Relaxed structures: Ni2H

Films of Ni2H with (11-20) faces were cut to different thicknesses. Each has the bulk's composition, and bare surfaces. The in-plane lattice was held at the bulk's, and all atoms relaxed.

The (11-20) surface of Ni2H (R-3m), 3.8 Å film, spin-polarized, relaxed in PBE (VASP):
9
Lattice="4.4413 -0.0007 0 -1.477 4.1842 0 0 0 15.5614" pbc="T T F"
H -0.739 2.092 6.512
Ni 0.765 1.098 6.616
Ni 2.199 3.085 6.616
H 0 0 7.781
Ni 2.961 1.02 7.781
Ni 0.004 3.163 7.781
Ni 0.765 1.098 8.946
Ni 2.199 3.085 8.946
H -0.739 2.092 9.05

The (11-20) surface of Ni2H (R-3m), 5.1 Å film, spin-polarized, relaxed in PBE (VASP):
12
Lattice="4.4413 -0.0007 0 -1.477 4.1842 0 0 0 16.8421" pbc="T T F"
H -0.739 2.092 6.496
Ni 0.743 1.088 6.633
Ni 2.222 3.096 6.633
H 0 0 7.731
Ni 2.926 1.029 7.705
Ni 0.038 3.154 7.705
Ni 0.777 1.062 9.137
H -0.739 2.092 9.111
Ni 2.188 3.122 9.137
Ni 2.96 1.004 10.209
Ni 0.004 3.18 10.209
H 0 0 10.346

The (11-20) surface of Ni2H (R-3m), 6.4 Å film, spin-polarized, relaxed in PBE (VASP):
15
Lattice="4.4413 -0.0007 0 -1.477 4.1842 0 0 0 18.1228" pbc="T T F"
H -0.739 2.092 6.517
Ni 0.758 1.093 6.638
Ni 2.206 3.09 6.638
H 0 0 7.746
Ni 2.95 1.029 7.729
Ni 0.014 3.155 7.729
Ni 0.8 1.057 9.061
H -0.739 2.092 9.061
Ni 2.164 3.126 9.061
H 0 0 10.377
Ni 2.95 1.029 10.394
Ni 0.014 3.155 10.394
Ni 0.758 1.093 11.484
Ni 2.206 3.09 11.484
H -0.739 2.092 11.606
